Relaxed structures: Nb3Au

The amount of La in Nb3Au was varied, by putting it in place of one Nb atom in cells of 32, 16 and 8 atoms. In each cell the atoms and the lattice relaxed.

La substituting for Nb in Nb3Au (Pm-3n), 4.17% La, relaxed in r2SCAN (our DFT code):
{"group": "I-4m2", "cell": {"a": 10.507, "c": 10.539}, "sites": [["Au", "8i", 0, 0.2496, 0.3822], ["Au", "8i", 0, 0.2571, 0.8744], ["La", "2a", 0, 0, 0], ["Nb", "2b", 0, 0, 0.5], ["Nb", "2c", 0, 0.5, 0.25], ["Nb", "2d", 0, 0.5, 0.75], ["Nb", "4e", 0, 0, 0.2638], ["Nb", "4f", 0, 0.5, 0.5025], ["Nb", "16j", 0.1239, 0.249, 0.627], ["Nb", "16j", 0.1262, 0.2567, 0.1356]]}

La substituting for Nb in Nb3Au (Pm-3n), 4.17% La, relaxed in PBEsol (our DFT code):
{"group": "I-4m2", "cell": {"a": 10.422, "c": 10.438}, "sites": [["Au", "8i", 0, 0.2499, 0.3802], ["Au", "8i", 0, 0.2567, 0.8737], ["La", "2a", 0, 0, 0], ["Nb", "2b", 0, 0, 0.5], ["Nb", "2c", 0, 0.5, 0.25], ["Nb", "2d", 0, 0.5, 0.75], ["Nb", "4e", 0, 0, 0.2624], ["Nb", "4f", 0, 0.5, 0.5017], ["Nb", "16j", 0.1243, 0.2489, 0.6263], ["Nb", "16j", 0.1262, 0.2559, 0.1333]]}

La substituting for Nb in Nb3Au (Pm-3n), 4.17% La, relaxed in r2SCAN+SOC (our DFT code):
{"group": "I-4m2", "cell": {"a": 10.498, "c": 10.53}, "sites": [["Au", "8i", 0, 0.2497, 0.3819], ["Au", "8i", 0, 0.2573, 0.8742], ["La", "2a", 0, 0, 0], ["Nb", "2b", 0, 0, 0.5], ["Nb", "2c", 0, 0.5, 0.25], ["Nb", "2d", 0, 0.5, 0.75], ["Nb", "4e", 0, 0, 0.2635], ["Nb", "4f", 0, 0.5, 0.5025], ["Nb", "16j", 0.124, 0.2489, 0.6269], ["Nb", "16j", 0.1262, 0.2566, 0.1352]]}

La substituting for Nb in Nb3Au (Pm-3n), 4.17% La, relaxed in HSE06 (our DFT code):
{"group": "I-4m2", "cell": {"a": 10.465, "c": 10.549}, "sites": [["Au", "8i", 0, 0.2496, 0.3854], ["Au", "8i", 0, 0.2579, 0.8747], ["La", "2a", 0, 0, 0], ["Nb", "2b", 0, 0, 0.5], ["Nb", "2c", 0, 0.5, 0.25], ["Nb", "2d", 0, 0.5, 0.75], ["Nb", "4e", 0, 0, 0.2654], ["Nb", "4f", 0, 0.5, 0.5047], ["Nb", "16j", 0.1237, 0.2484, 0.6283], ["Nb", "16j", 0.1254, 0.2572, 0.1389]]}

La substituting for Nb in Nb3Au (Pm-3n), 8.33% La, relaxed in r2SCAN (our DFT code):
{"group": "I-42m", "cell": {"a": 7.499, "c": 10.585}, "sites": [["Au", "8i", 0.2459, 0.2459, 0.3786], ["La", "2a", 0, 0, 0], ["Nb", "2b", 0, 0, 0.5], ["Nb", "4e", 0, 0, 0.2614], ["Nb", "16j", 0.1169, 0.3688, 0.6338]]}

La substituting for Nb in Nb3Au (Pm-3n), 8.33% La, relaxed in PBEsol (our DFT code):
{"group": "I-42m", "cell": {"a": 7.431, "c": 10.49}, "sites": [["Au", "8i", 0.2461, 0.2461, 0.377], ["La", "2a", 0, 0, 0], ["Nb", "2b", 0, 0, 0.5], ["Nb", "4e", 0, 0, 0.2605], ["Nb", "16j", 0.1174, 0.3693, 0.6322]]}

La substituting for Nb in Nb3Au (Pm-3n), 8.33% La, relaxed in r2SCAN+SOC (our DFT code):
{"group": "I-42m", "cell": {"a": 7.492, "c": 10.575}, "sites": [["Au", "8i", 0.2457, 0.2457, 0.3783], ["La", "2a", 0, 0, 0], ["Nb", "2b", 0, 0, 0.5], ["Nb", "4e", 0, 0, 0.2612], ["Nb", "16j", 0.1171, 0.3689, 0.6335]]}

La substituting for Nb in Nb3Au (Pm-3n), 8.33% La, relaxed in HSE06 (our DFT code):
{"group": "I-42m", "cell": {"a": 7.474, "c": 10.575}, "sites": [["Au", "8i", 0.2457, 0.2457, 0.8797], ["La", "2b", 0, 0, 0.5], ["Nb", "2a", 0, 0, 0], ["Nb", "4e", 0, 0, 0.238], ["Nb", "16j", 0.117, 0.3684, 0.1354]]}

La substituting for Nb in Nb3Au (Pm-3n), 16.7% La, relaxed in r2SCAN (our DFT code):
{"group": "P-4m2", "cell": {"a": 5.35, "c": 5.455}, "sites": [["Au", "2g", 0, 0.5, 0.2429], ["La", "1a", 0, 0, 0], ["Nb", "1d", 0, 0, 0.5], ["Nb", "4k", 0.2515, 0.5, 0.7147]]}

La substituting for Nb in Nb3Au (Pm-3n), 16.7% La, relaxed in PBEsol (our DFT code):
{"group": "P-4m2", "cell": {"a": 5.305, "c": 5.375}, "sites": [["Au", "2g", 0, 0.5, 0.2463], ["La", "1a", 0, 0, 0], ["Nb", "1d", 0, 0, 0.5], ["Nb", "4k", 0.2522, 0.5, 0.7201]]}

La substituting for Nb in Nb3Au (Pm-3n), 16.7% La, relaxed in LDA (VASP):
{"group": "P-4m2", "cell": {"a": 5.27, "c": 5.329}, "sites": [["Au", "2g", 0, 0.5, 0.2462], ["La", "1a", 0, 0, 0], ["Nb", "1d", 0, 0, 0.5], ["Nb", "4k", 0.2524, 0.5, 0.7211]]}

La substituting for Nb in Nb3Au (Pm-3n), 16.7% La, relaxed in r2SCAN+SOC (our DFT code):
{"group": "P-4m2", "cell": {"a": 5.346, "c": 5.445}, "sites": [["Au", "2g", 0, 0.5, 0.2443], ["La", "1a", 0, 0, 0], ["Nb", "1d", 0, 0, 0.5], ["Nb", "4k", 0.2516, 0.5, 0.716]]}

La substituting for Nb in Nb3Au (Pm-3n), 16.7% La, relaxed in HSE06 (our DFT code):
{"group": "P-4m2", "cell": {"a": 5.331, "c": 5.465}, "sites": [["Au", "2g", 0, 0.5, 0.2424], ["La", "1a", 0, 0, 0], ["Nb", "1d", 0, 0, 0.5], ["Nb", "4k", 0.2506, 0.5, 0.7115]]}
